Relaxed structures: B2NP

In B2NP, every P atom was replaced by As or Sb. Each began in the structure of B2NP, and the atoms and the lattice relaxed within its symmetry.

B2NP (P3m1), unstable to distortion according to a learned potential, relaxed in rev-vdW-DF2 (VASP):
{"group": "P3m1", "cell": {"a": 2.792, "c": 19.023}, "sites": [["B", "1b", "1/3", "2/3", 0.0255], ["B", "1b", "1/3", "2/3", 0.3378], ["B", "1b", "1/3", "2/3", 0.6595], ["B", "1c", "2/3", "1/3", 0.1641], ["B", "1c", "2/3", "1/3", 0.4938], ["B", "1c", "2/3", "1/3", 0.8833], ["N", "1a", 0, 0, 0.161], ["N", "1a", 0, 0, 0.4933], ["N", "1c", "2/3", "1/3", 0.6587], ["P", "1a", 0, 0, 0.8317], ["P", "1c", "2/3", "1/3", 0.305], ["P", "1c", "2/3", "1/3", 0.9863]]}

B2NAs (P3m1), unstable to distortion according to a learned potential, relaxed in rev-vdW-DF2 (VASP):
{"group": "P3m1", "cell": {"a": 2.59, "c": 24.867}, "sites": [["As", "1a", 0, 0, 0.7868], ["As", "1c", "2/3", "1/3", 0.3107], ["As", "1c", "2/3", "1/3", 0.9393], ["B", "1b", "1/3", "2/3", 0.0423], ["B", "1b", "1/3", "2/3", 0.3852], ["B", "1b", "1/3", "2/3", 0.6493], ["B", "1c", "2/3", "1/3", 0.1719], ["B", "1c", "2/3", "1/3", 0.519], ["B", "1c", "2/3", "1/3", 0.854], ["N", "1a", 0, 0, 0.1723], ["N", "1a", 0, 0, 0.5196], ["N", "1c", "2/3", "1/3", 0.6496]]}

B2NSb (P3m1), unstable to distortion according to a learned potential, relaxed in rev-vdW-DF2 (VASP):
{"group": "P3m1", "cell": {"a": 2.745, "c": 25.549}, "sites": [["B", "1b", "1/3", "2/3", 0.0487], ["B", "1b", "1/3", "2/3", 0.3885], ["B", "1b", "1/3", "2/3", 0.643], ["B", "1c", "2/3", "1/3", 0.1714], ["B", "1c", "2/3", "1/3", 0.5162], ["B", "1c", "2/3", "1/3", 0.8584], ["N", "1a", 0, 0, 0.1718], ["N", "1a", 0, 0, 0.5168], ["N", "1c", "2/3", "1/3", 0.6434], ["Sb", "1a", 0, 0, 0.7814], ["Sb", "1c", "2/3", "1/3", 0.3081], ["Sb", "1c", "2/3", "1/3", 0.9523]]}

B2NAs (P3m1), held on the lattice of B2NP, relaxed in rev-vdW-DF2 (VASP):
{"group": "P3m1", "cell": {"a": 2.754, "c": 19.931}, "sites": [["As", "1a", 0, 0, 0.796], ["As", "1c", "2/3", "1/3", 0.3199], ["As", "1c", "2/3", "1/3", 0.96], ["B", "1b", "1/3", "2/3", 0.033], ["B", "1b", "1/3", "2/3", 0.3821], ["B", "1b", "1/3", "2/3", 0.6467], ["B", "1c", "2/3", "1/3", 0.1731], ["B", "1c", "2/3", "1/3", 0.5046], ["B", "1c", "2/3", "1/3", 0.8591], ["N", "1a", 0, 0, 0.1737], ["N", "1a", 0, 0, 0.5055], ["N", "1c", "2/3", "1/3", 0.6461]]}
